Relaxed structures: Rh2Sb

One point defect at a time was put into Rh2Sb: Rh vacancy (site 2 of 2); Sb-on-Rh antisite (site 2 of 2); Sb vacancy. The perfect cell has 24 atoms. Its lattice was held, and the atoms relaxed.

Rh2Sb (Pnma), relaxed in r2SCAN:
{"group": "Pnma", "cell": {"a": 5.795, "b": 4.175, "c": 7.971}, "sites": [["Rh", "4c", 0.0396, 0.25, 0.1987], ["Rh", "4c", 0.1587, 0.25, 0.5693], ["Sb", "4c", 0.217, 0.25, 0.8919]]}

Rh2Sb (Pnma), relaxed in PBEsol:
{"group": "Pnma", "cell": {"a": 5.692, "b": 4.178, "c": 7.942}, "sites": [["Rh", "4c", 0.0394, 0.25, 0.2034], ["Rh", "4c", 0.1616, 0.25, 0.5689], ["Sb", "4c", 0.2118, 0.25, 0.8933]]}

A neutral Rh vacancy (site 2 of 2) in Rh2Sb (Pnma), 24-atom cell, relaxed in r2SCAN:
23
Lattice="-5.7947 4.175 0 5.7947 4.175 0 0 -4.175 -7.9713" pbc="T T T"
Rh 3.831 1.044 -7.431
Sb -4.42 1.044 -7.11
Sb 1.264 1.044 -7.109
Rh -0.229 -1.069 -6.403
Rh -0.229 3.156 -6.403
Rh -3.114 3.108 -5.583
Rh 2.68 3.154 -5.583
Sb -1.665 1.044 -4.917
Sb 4.184 1.044 -4.862
Rh 0.866 1.044 -4.548
Rh 0.954 5.219 -4.52
Rh -0.941 -1.037 -3.429
Rh -0.941 3.124 -3.429
Sb 1.632 3.111 -3.122
Sb -4.162 3.152 -3.122
Rh -2.656 1.044 -2.392
Rh 3.162 1.044 -2.371
Rh 0.181 1.044 -1.572
Rh 0.212 5.219 -1.591
Sb 4.505 3.054 -0.823
Sb -1.289 3.209 -0.823
Rh -3.83 3.139 -0.546
Rh 1.965 3.123 -0.546

A neutral Rh vacancy (site 2 of 2) in Rh2Sb (Pnma), 24-atom cell, relaxed in PBEsol:
23
Lattice="-5.6923 4.1781 0 5.6923 4.1781 0 0 -4.1781 -7.9422" pbc="T T T"
Rh 3.785 1.045 -7.408
Sb -4.348 1.045 -7.107
Sb 1.212 1.045 -7.091
Rh -0.215 -1.072 -6.336
Rh -0.215 3.161 -6.336
Rh -3.059 3.123 -5.595
Rh 2.633 3.144 -5.595
Sb -1.656 1.045 -4.907
Sb 4.087 1.045 -4.828
Rh 0.871 1.045 -4.52
Rh 0.964 5.223 -4.515
Rh -0.948 -1.035 -3.416
Rh -0.948 3.124 -3.416
Sb 1.63 3.116 -3.123
Sb -4.063 3.151 -3.123
Rh -2.618 1.045 -2.354
Rh -2.598 5.223 -2.319
Rh 0.172 1.045 -1.599
Rh 0.213 5.223 -1.637
Sb 4.452 3.047 -0.796
Sb -1.24 3.22 -0.796
Rh -3.786 3.129 -0.547
Rh 1.907 3.138 -0.547

A neutral Sb-on-Rh antisite (site 2 of 2) in Rh2Sb (Pnma), 24-atom cell, relaxed in r2SCAN:
24
Lattice="-5.7947 4.175 0 5.7947 4.175 0 0 -4.175 -7.9713" pbc="T T T"
Rh 3.922 1.044 -7.452
Sb -2.257 1.044 -7.411
Sb 1.418 1.044 -7.097
Sb 0.719 -3.131 -6.974
Rh -0.387 -0.74 -6.575
Rh -0.387 2.827 -6.575
Rh -3.073 3.018 -5.52
Rh 2.722 3.244 -5.52
Sb 4.054 1.044 -4.861
Sb -1.576 1.044 -4.598
Rh 1.022 1.044 -4.536
Rh 0.927 5.219 -4.453
Rh -0.847 -1.127 -3.528
Rh -0.847 3.215 -3.528
Sb -4.114 3.142 -3.083
Sb 1.68 3.12 -3.083
Rh -2.689 1.044 -2.314
Rh -2.567 5.219 -2.304
Rh 0.372 1.044 -1.637
Rh 0.263 5.219 -1.548
Sb -1.201 3.013 -1.056
Sb 4.593 3.249 -1.056
Rh 2.024 3.034 -0.474
Rh -3.771 3.228 -0.474

A neutral Sb-on-Rh antisite (site 2 of 2) in Rh2Sb (Pnma), 24-atom cell, relaxed in PBEsol:
24
Lattice="-5.6923 4.1781 0 5.6923 4.1781 0 0 -4.1781 -7.9422" pbc="T T T"
Sb -2.081 1.045 -7.414
Rh 3.826 1.045 -7.388
Sb 1.307 1.045 -7.1
Sb -4.897 1.045 -7.021
Rh -0.319 -0.883 -6.41
Rh -0.319 2.972 -6.41
Rh -3.046 3.054 -5.561
Rh 2.647 3.213 -5.561
Sb 3.986 1.045 -4.831
Sb -1.653 1.045 -4.561
Rh 0.945 1.045 -4.556
Rh 0.934 5.223 -4.463
Rh -0.866 -1.12 -3.501
Rh -0.866 3.209 -3.501
Sb 1.674 3.116 -3.106
Sb -4.018 3.151 -3.106
Rh -2.536 5.223 -2.286
Rh -2.658 1.045 -2.24
Rh 0.377 1.045 -1.717
Rh 0.228 5.223 -1.582
Sb -1.135 2.986 -1.004
Sb 4.557 3.281 -1.004
Rh 1.957 3.07 -0.492
Rh -3.735 3.197 -0.492

A neutral Sb vacancy in Rh2Sb (Pnma), 24-atom cell, relaxed in r2SCAN:
23
Lattice="-5.7947 4.175 0 5.7947 4.175 0 0 -4.175 -7.9713" pbc="T T T"
Rh 3.798 1.044 -7.442
Rh -1.816 1.044 -7.253
Sb -4.394 1.044 -7.073
Sb 1.227 1.044 -7.019
Rh -0.235 -1.125 -6.317
Rh -0.235 3.212 -6.317
Rh 2.716 -1.008 -5.673
Rh 2.716 3.096 -5.673
Sb 4.219 1.044 -4.809
Rh 0.323 1.044 -4.597
Rh 1.019 5.219 -4.491
Rh -0.952 -0.986 -3.435
Rh -0.952 3.073 -3.435
Sb 1.715 3.038 -3.256
Sb -4.08 3.224 -3.256
Rh -2.681 1.044 -2.319
Rh -2.619 5.219 -2.278
Rh 0.224 1.044 -1.681
Rh 0.247 5.219 -1.646
Sb -1.232 3.149 -0.831
Sb 4.563 3.113 -0.831
Rh -3.848 3.113 -0.594
Rh 1.946 3.15 -0.594

A neutral Sb vacancy in Rh2Sb (Pnma), 24-atom cell, relaxed in PBEsol:
23
Lattice="-5.6923 4.1781 0 5.6923 4.1781 0 0 -4.1781 -7.9422" pbc="T T T"
Rh 3.768 1.045 -7.424
Rh -1.732 1.045 -7.176
Sb -4.322 1.045 -7.071
Sb 1.206 1.045 -6.988
Rh -0.216 -1.14 -6.264
Rh -0.216 3.229 -6.264
Rh 2.69 3.113 -5.677
Rh -3.003 3.154 -5.677
Sb 4.127 1.045 -4.78
Rh 0.262 1.045 -4.59
Rh 1.029 5.223 -4.478
Rh -0.971 -0.988 -3.426
Rh -0.971 3.077 -3.426
Sb 1.697 3.027 -3.259
Sb -3.996 3.24 -3.259
Rh -2.651 1.045 -2.301
Rh -2.583 5.223 -2.212
Rh 0.212 1.045 -1.71
Rh 0.237 5.223 -1.687
Sb 4.502 3.107 -0.817
Sb -1.19 3.16 -0.817
Rh -3.812 3.1 -0.591
Rh 1.88 3.167 -0.591
